Relaxed structures: Tl3TaS4

In Tl3TaS4, every S atom was replaced by O or Se. Each began in the structure of Tl3TaS4, and the atoms and the lattice relaxed within its symmetry.

Tl3TaS4 (I-43m), relaxed in r2SCAN (VASP):
{"group": "I-43m", "cell": {"a": 7.743}, "sites": [["S", "8c", 0.1699, 0.1699, 0.1699], ["Ta", "2a", 0, 0, 0], ["Tl", "6b", 0, 0, 0.5]]}

Tl3TaS4 (I-43m), relaxed in r2SCAN+rVV10 (VASP):
{"group": "I-43m", "cell": {"a": 7.659}, "sites": [["S", "8c", 0.1718, 0.1718, 0.1718], ["Ta", "2a", 0, 0, 0], ["Tl", "6b", 0, 0, 0.5]]}

Tl3TaO4 (I-43m), unstable to distortion according to a learned potential, relaxed in PBEsol (VASP):
{"group": "I-43m", "cell": {"a": 6.795}, "sites": [["O", "8c", 0.1586, 0.1586, 0.1586], ["Ta", "2a", 0, 0, 0], ["Tl", "6b", 0, 0, 0.5]]}

Tl3TaO4 (I-43m), unstable to distortion according to a learned potential, relaxed in r2SCAN+rVV10 (VASP):
{"group": "I-43m", "cell": {"a": 6.804}, "sites": [["O", "8c", 0.1584, 0.1584, 0.1584], ["Ta", "2a", 0, 0, 0], ["Tl", "6b", 0, 0, 0.5]]}

Tl3TaSe4 (I-43m), relaxed in r2SCAN (VASP):
{"group": "I-43m", "cell": {"a": 7.975}, "sites": [["Se", "8c", 0.1739, 0.1739, 0.1739], ["Ta", "2a", 0, 0, 0], ["Tl", "6b", 0, 0, 0.5]]}

Tl3TaSe4 (I-43m), relaxed in r2SCAN+rVV10 (VASP):
{"group": "I-43m", "cell": {"a": 7.886}, "sites": [["Se", "8c", 0.1759, 0.1759, 0.1759], ["Ta", "2a", 0, 0, 0], ["Tl", "6b", 0, 0, 0.5]]}

Tl3TaSe4 (I-43m), held on the lattice of Tl3TaS4, relaxed in r2SCAN (VASP):
{"group": "I-43m", "cell": {"a": 7.743}, "sites": [["Se", "8c", 0.1785, 0.1785, 0.1785], ["Ta", "2a", 0, 0, 0], ["Tl", "6b", 0, 0, 0.5]]}

Tl3TaSe4 (I-43m), held on the lattice of Tl3TaS4, relaxed in r2SCAN+rVV10 (VASP):
{"group": "I-43m", "cell": {"a": 7.659}, "sites": [["Se", "8c", 0.1805, 0.1805, 0.1805], ["Ta", "2a", 0, 0, 0], ["Tl", "6b", 0, 0, 0.5]]}
